Relaxed structures: Zn4SSe3

One point defect at a time was put into Zn4SSe3: S vacancy; S-on-Zn antisite. The perfect cell has 32 atoms. Its lattice was held, and the atoms relaxed.

Zn4SSe3 (P-43m), relaxed in HSE06:
{"group": "P-43m", "cell": {"a": 5.631}, "sites": [["S", "1a", 0, 0, 0], ["Se", "3c", 0, 0.5, 0.5], ["Zn", "4e", 0.2436, 0.2436, 0.2436]]}

A neutral S vacancy in Zn4SSe3 (P-43m), 32-atom cell, relaxed in HSE06:
{"group": "R3m", "cell": {"a": 15.928, "c": 9.754}, "sites": [["S", "9b", 0.1675, 0.335, 0.3334], ["Se", "9b", 0.0858, 0.1716, 0.6671], ["Se", "9b", 0.1654, 0.0827, 0.3335], ["Se", "18c", 0.0916, 0.4228, 0.6725], ["Zn", "3a", 0, 0, 0.6973], ["Zn", "9b", 0.0006, 0.5003, 0.7531], ["Zn", "9b", 0.0865, 0.1729, 0.413], ["Zn", "9b", 0.1283, 0.0642, 0.0816], ["Zn", "18c", 0.0818, 0.4116, 0.4213]]}

A neutral S vacancy in Zn4SSe3 (P-43m), 32-atom cell, relaxed in PBEsol:
{"group": "R3m", "cell": {"a": 15.737, "c": 9.637}, "sites": [["S", "9b", 0.1676, 0.3351, 0.3329], ["Se", "9b", 0.0862, 0.1724, 0.6674], ["Se", "9b", 0.1653, 0.0826, 0.3321], ["Se", "18c", 0.0931, 0.4237, 0.6735], ["Zn", "3a", 0, 0, 0.697], ["Zn", "9b", 0.0007, 0.5003, 0.7526], ["Zn", "9b", 0.0865, 0.1729, 0.4131], ["Zn", "9b", 0.1236, 0.0618, 0.0804], ["Zn", "18c", 0.0816, 0.4111, 0.4219]]}

A neutral S vacancy in Zn4SSe3 (P-43m), 32-atom cell, relaxed in r2SCAN:
{"group": "R3m", "cell": {"a": 15.828, "c": 9.693}, "sites": [["S", "9b", 0.1675, 0.3351, 0.3332], ["Se", "9b", 0.0859, 0.1718, 0.6674], ["Se", "9b", 0.1653, 0.0826, 0.3329], ["Se", "18c", 0.0924, 0.4233, 0.673], ["Zn", "3a", 0, 0, 0.6957], ["Zn", "9b", 0.0006, 0.5003, 0.7527], ["Zn", "9b", 0.0865, 0.173, 0.4131], ["Zn", "9b", 0.1248, 0.0624, 0.0811], ["Zn", "18c", 0.0816, 0.4113, 0.4217]]}

A neutral S vacancy in Zn4SSe3 (P-43m), 32-atom cell, relaxed in r2SCAN+D4:
{"group": "R3m", "cell": {"a": 15.769, "c": 9.657}, "sites": [["S", "9b", 0.1676, 0.3352, 0.3332], ["Se", "9b", 0.086, 0.1719, 0.6677], ["Se", "9b", 0.1652, 0.0826, 0.3323], ["Se", "18c", 0.0927, 0.4236, 0.6732], ["Zn", "3a", 0, 0, 0.6974], ["Zn", "9b", 0.0005, 0.5002, 0.7526], ["Zn", "9b", 0.0865, 0.173, 0.4132], ["Zn", "9b", 0.1238, 0.0619, 0.0801], ["Zn", "18c", 0.0814, 0.4112, 0.4218]]}

A neutral S-on-Zn antisite in Zn4SSe3 (P-43m), 32-atom cell, relaxed in HSE06:
32
Lattice="5.6315 -5.6315 -5.6315 -5.6315 -5.6315 5.6315 -5.6315 5.6315 -5.6315" pbc="T T T"
Se -0.03 -2.73 -8.393
Zn -1.375 -1.321 -6.895
S -5.604 -5.622 -5.564
Se -2.871 -2.76 -5.612
Se -2.84 2.81 -5.596
S -5.784 -0.134 -5.341
Zn -1.444 -4.292 -4.348
Zn -6.922 -4.114 -4.316
Zn -4.159 -7.021 -4.219
Zn -4.276 -1.368 -4.131
Zn -7.019 1.374 -4.131
Se 2.796 -5.593 -2.987
Se 0.02 -2.816 -2.987
Se 0.019 -8.398 -2.772
Se -2.785 -5.593 -2.772
Se -2.749 -0.012 -2.762
Se -5.642 -2.825 -2.714
Se -8.476 0.009 -2.714
S 0.98 -4.633 -1.991
Zn -4.273 1.377 -1.386
Zn 1.336 -9.869 -1.344
Zn -1.324 -6.937 -1.317
Zn -4.256 -4.277 -1.344
Zn -7.06 -1.41 -1.257
Zn -1.339 -1.357 -1.263
Se -2.824 -8.436 -0.042
Se -2.779 -2.852 0.02
S -5.633 0.018 -0.023
S -5.641 -5.585 0.068
Zn -4.132 -6.904 1.316
Zn -4.311 -1.425 1.284
Zn -7.04 -4.14 1.413

A neutral S-on-Zn antisite in Zn4SSe3 (P-43m), 32-atom cell, relaxed in PBEsol:
32
Lattice="5.5637 -5.5637 -5.5637 -5.5637 -5.5637 5.5637 -5.5637 5.5637 -5.5637" pbc="T T T"
Se 0.002 -2.711 -8.315
Zn -1.333 -1.315 -6.832
Se 2.756 -2.789 -5.564
Se -2.816 -2.744 -5.558
Se -2.814 2.769 -5.592
S -5.537 -5.547 -5.502
S 0.014 -5.531 -5.549
S -5.71 -0.128 -5.361
Zn -1.403 -4.217 -4.251
Zn -6.852 -4.103 -4.224
Zn -4.187 -1.351 -4.116
Zn -6.933 1.395 -4.116
Se 2.822 -5.585 -2.882
Se -0.04 -2.723 -2.882
Se -2.729 0.021 -2.752
Se 0.012 -8.315 -2.748
Se -2.77 -5.533 -2.748
Se -5.566 -2.754 -2.704
Se -8.336 0.016 -2.704
S 0.905 -4.64 -1.837
Zn -4.226 1.356 -1.361
Zn 1.328 -9.761 -1.335
Zn -1.37 -6.915 -1.334
Zn -4.216 -4.217 -1.335
Zn -1.334 -1.314 -1.268
Zn -6.941 -1.359 -1.227
Se -2.763 -2.797 0.006
S -5.566 -5.519 0.062
Zn -4.121 -6.834 1.34
Zn -4.236 -1.385 1.313
Zn -6.953 -4.086 1.354
Zn -9.668 -1.37 1.354

A neutral S-on-Zn antisite in Zn4SSe3 (P-43m), 32-atom cell, relaxed in r2SCAN:
32
Lattice="5.596 -5.596 -5.596 -5.596 -5.596 5.596 -5.596 5.596 -5.596" pbc="T T T"
Se -0.014 -2.723 -8.351
Zn -1.353 -1.317 -6.863
S 0.007 -5.57 -5.598
Se -2.843 -2.751 -5.585
Se 2.779 -2.798 -5.612
Se -2.817 2.797 -5.581
S -5.568 -5.582 -5.534
S -5.749 -0.135 -5.348
Zn -1.425 -4.253 -4.297
Zn -6.884 -4.11 -4.267
Zn -4.134 -6.974 -4.211
Zn -4.229 -1.359 -4.125
Zn -6.974 1.386 -4.125
Se 2.823 -5.6 -2.933
Se -0.023 -2.754 -2.933
Se 0.016 -8.356 -2.758
Se -2.778 -5.561 -2.758
Se -2.742 0.005 -2.755
Se -5.601 -2.789 -2.71
Se -8.403 0.014 -2.71
S 0.94 -4.637 -1.924
Zn -4.249 1.366 -1.371
Zn 1.333 -9.812 -1.34
Zn -1.351 -6.929 -1.326
Zn -4.235 -4.244 -1.34
Zn -1.336 -1.334 -1.267
Zn -6.998 -1.383 -1.244
Se -2.769 -2.824 0.011
S -5.601 -5.55 0.062
Zn -4.129 -6.866 1.329
Zn -4.271 -1.406 1.299
Zn -6.993 -4.116 1.385

A neutral S-on-Zn antisite in Zn4SSe3 (P-43m), 32-atom cell, relaxed in r2SCAN+D4:
32
Lattice="5.5752 -5.5752 -5.5752 -5.5752 -5.5752 5.5752 -5.5752 5.5752 -5.5752" pbc="T T T"
Se -0.013 -2.71 -8.319
Zn -1.35 -1.308 -6.838
S 0.007 -5.55 -5.577
Se 2.768 -2.788 -5.592
Se -2.833 -2.74 -5.566
Se -2.816 2.778 -5.57
S -5.547 -5.561 -5.511
S -5.727 -0.133 -5.327
Zn -1.419 -4.234 -4.282
Zn -6.859 -4.094 -4.25
Zn -4.119 -6.95 -4.199
Zn -4.209 -1.353 -4.108
Zn -6.947 1.385 -4.108
Se 2.817 -5.58 -2.92
Se -0.023 -2.74 -2.92
Se 0.015 -8.324 -2.75
Se -2.768 -5.542 -2.75
Se -5.579 -2.776 -2.699
Se -8.37 0.015 -2.699
Se -2.728 0.006 -2.744
S 0.931 -4.626 -1.913
Zn -4.234 1.359 -1.368
Zn 1.326 -9.776 -1.335
Zn -1.346 -6.903 -1.321
Zn -4.22 -4.231 -1.335
Zn -1.326 -1.331 -1.262
Zn -6.973 -1.379 -1.237
Se -2.758 -2.814 0.009
S -5.58 -5.529 0.064
Zn -4.112 -6.84 1.325
Zn -4.253 -1.401 1.294
Zn -6.969 -4.1 1.376
